Relaxed structures: LiAg7

Shear strain was applied to LiAg7 between [001] and [110]. The strain is the decrease of the right angle between them, in hundredths of a radian. Only the atoms relaxed in the strained cells.

LiAg7 (Fm-3m), +1.5% shear strain between [001] and [110], relaxed in LDA (Quantum ESPRESSO):
{"group": "C2/m", "cell": {"a": 9.681, "b": 5.629, "c": 5.629, "beta": 124.69}, "sites": [["Ag", "2a", 0, 0, 0], ["Ag", "2b", 0, 0.5, 0], ["Ag", "2c", 0, 0, 0.5], ["Ag", "4e", 0.25, 0.25, 0], ["Ag", "4f", 0.25, 0.25, 0.5], ["Li", "2d", 0, 0.5, 0.5]]}

LiAg7 (Fm-3m), +3% shear strain between [001] and [110], relaxed in LDA (Quantum ESPRESSO):
{"group": "C2/m", "cell": {"a": 9.612, "b": 5.629, "c": 5.63, "beta": 124.11}, "sites": [["Ag", "2a", 0, 0, 0], ["Ag", "2b", 0, 0.5, 0], ["Ag", "2c", 0, 0, 0.5], ["Ag", "4e", 0.25, 0.25, 0], ["Ag", "4f", 0.25, 0.25, 0.5], ["Li", "2d", 0, 0.5, 0.5]]}

LiAg7 (Fm-3m), +4.5% shear strain between [001] and [110], relaxed in LDA (Quantum ESPRESSO):
{"group": "C2/m", "cell": {"a": 9.543, "b": 5.629, "c": 5.631, "beta": 123.54}, "sites": [["Ag", "2a", 0, 0, 0], ["Ag", "2b", 0, 0.5, 0], ["Ag", "2c", 0, 0, 0.5], ["Ag", "4e", 0.25, 0.25, 0], ["Ag", "4f", 0.25, 0.25, 0.5], ["Li", "2d", 0, 0.5, 0.5]]}
